Relaxed structures: AlInN2

In AlInN2, one N atom in 16 (site 3 of 4) was replaced by C or P. All runs used one cell of 32 atoms, in which the atoms and the lattice relaxed.

AlInN2 (Cm), relaxed in r2SCAN:
{"group": "Cm", "cell": {"a": 12.123, "b": 3.305, "c": 5.782, "beta": 117.73}, "sites": [["Al", "2a", 0.0063, 0, 0.3431], ["Al", "2a", 0.2461, 0.5, 0.4102], ["In", "2a", 0.2567, 0, 0.9283], ["In", "2a", 0.4948, 0, 0.826], ["N", "2a", 0.0607, 0, 0.7022], ["N", "2a", 0.0637, 0.5, 0.2489], ["N", "2a", 0.2952, 0, 0.6002], ["N", "2a", 0.3265, 0.5, 0.191]]}

C substituting for N (site 3 of 4) in AlInN2 (Cm), 1 in 16, relaxed in r2SCAN:
32
Lattice="6.5754 0 0 -3.2877 -5.8076 0.0366 3.2877 0.0674 -10.8277" pbc="T T T"
In 8.219 -0.894 -10.774
In 4.932 -0.9 -10.748
N 3.291 -3.634 -8.927
N 6.572 -3.634 -8.927
N 4.932 -1.073 -8.605
N 8.219 -1.064 -8.63
In 1.644 -4.757 -8.169
In 4.932 -4.763 -8.143
Al 3.28 -1.906 -8.084
Al 6.584 -1.906 -8.084
N 1.644 -4.944 -6.077
N 3.271 -1.812 -6.136
N 6.592 -1.812 -6.136
N 4.932 -4.956 -6.029
Al 4.932 -0.927 -5.558
Al 1.644 -0.927 -5.499
In 0.009 -3.853 -5.323
In 3.279 -3.853 -5.323
C 4.932 -0.743 -3.562
N 1.644 -0.779 -3.528
N -0.004 -4.015 -3.167
N 3.291 -4.015 -3.167
In -0.02 -1.909 -2.732
In 3.308 -1.909 -2.732
Al -1.644 -4.838 -2.62
Al 1.644 -4.799 -2.578
N -1.644 -4.725 -0.657
N 1.644 -4.705 -0.63
N 0.009 -2.083 -0.626
N 3.279 -2.083 -0.626
Al 0.001 -3.845 -0.018
Al 3.286 -3.845 -0.018

C substituting for N (site 3 of 4) in AlInN2 (Cm), 1 in 16, relaxed in PBEsol:
32
Lattice="6.5778 0 0 -3.2889 -5.7925 0.0321 3.2889 0.0588 -10.8274" pbc="T T T"
In 8.222 -0.902 -10.772
In 4.933 -0.906 -10.745
N 3.293 -3.636 -8.931
N 6.574 -3.636 -8.931
N 4.933 -1.073 -8.605
N 8.222 -1.065 -8.632
In 1.644 -4.747 -8.169
In 4.933 -4.754 -8.144
Al 3.28 -1.908 -8.085
Al 6.586 -1.908 -8.085
N 1.644 -4.931 -6.08
N 3.272 -1.817 -6.137
N 6.595 -1.817 -6.137
N 4.933 -4.942 -6.033
Al 4.933 -0.935 -5.558
Al 1.644 -0.934 -5.499
In 0.009 -3.847 -5.323
In 3.28 -3.847 -5.323
C 4.933 -0.75 -3.565
N 1.644 -0.781 -3.531
N -0.003 -4.002 -3.171
N 3.292 -4.002 -3.171
In -0.02 -1.899 -2.733
In 3.309 -1.899 -2.733
Al -1.644 -4.828 -2.624
Al 1.644 -4.79 -2.581
N -1.644 -4.717 -0.662
N 1.644 -4.697 -0.635
N 0.01 -2.073 -0.629
N 3.279 -2.073 -0.629
Al 0.001 -3.841 -0.023
Al 3.288 -3.841 -0.023

P substituting for N (site 3 of 4) in AlInN2 (Cm), 1 in 16, relaxed in r2SCAN:
32
Lattice="6.6704 0 0 -3.3352 -5.8458 0.0367 3.3352 0.0675 -10.9251" pbc="T T T"
In 8.338 -0.882 -10.908
In 5.003 -0.881 -10.779
N 3.351 -3.675 -9.004
N 6.655 -3.675 -9.004
N 8.338 -1.063 -8.754
N 5.003 -1.082 -8.601
In 1.668 -4.747 -8.262
In 5.003 -4.801 -8.194
Al 3.29 -1.936 -8.194
Al 6.715 -1.936 -8.194
N 3.28 -1.856 -6.266
N 6.726 -1.856 -6.266
N 1.668 -4.957 -6.177
N 5.003 -4.986 -6.064
Al 5.003 -0.982 -5.977
Al 1.668 -0.941 -5.531
In 0.015 -3.89 -5.354
In 3.32 -3.89 -5.354
P 5.003 -0.815 -3.672
N 1.668 -0.767 -3.565
N 0.007 -4.041 -3.173
N 3.328 -4.041 -3.173
In 0.114 -1.971 -2.668
In 3.221 -1.971 -2.668
Al -1.668 -4.875 -2.648
Al 1.668 -4.7 -2.519
N -1.668 -4.74 -0.642
N 1.668 -4.693 -0.6
N 0.03 -2.077 -0.552
N 3.306 -2.077 -0.552
Al -0.001 -3.857 0.012
Al 3.336 -3.857 0.012

P substituting for N (site 3 of 4) in AlInN2 (Cm), 1 in 16, relaxed in PBEsol:
32
Lattice="6.6716 0 0 -3.3358 -5.8315 0.0311 3.3358 0.0569 -10.9177" pbc="T T T"
In 8.34 -0.888 -10.902
In 5.004 -0.889 -10.765
N 3.353 -3.68 -9.002
N 6.654 -3.68 -9.002
N 8.34 -1.064 -8.752
N 5.004 -1.086 -8.583
In 1.668 -4.738 -8.258
In 5.004 -4.796 -8.188
Al 3.287 -1.942 -8.191
Al 6.721 -1.942 -8.191
N 3.276 -1.866 -6.262
N 6.732 -1.866 -6.262
N 1.668 -4.947 -6.175
N 5.004 -4.977 -6.062
Al 5.004 -0.995 -5.996
Al 1.668 -0.951 -5.525
In 0.015 -3.888 -5.35
In 3.32 -3.888 -5.35
P 5.004 -0.808 -3.689
N 1.668 -0.771 -3.562
N 0.005 -4.03 -3.174
N 3.331 -4.03 -3.174
In 0.109 -1.962 -2.668
In 3.227 -1.962 -2.668
Al -1.668 -4.866 -2.65
Al 1.668 -4.686 -2.522
N -1.668 -4.732 -0.646
N 1.668 -4.684 -0.603
N 0.03 -2.066 -0.553
N 3.306 -2.066 -0.553
Al -0.002 -3.854 0.005
Al 3.338 -3.854 0.005
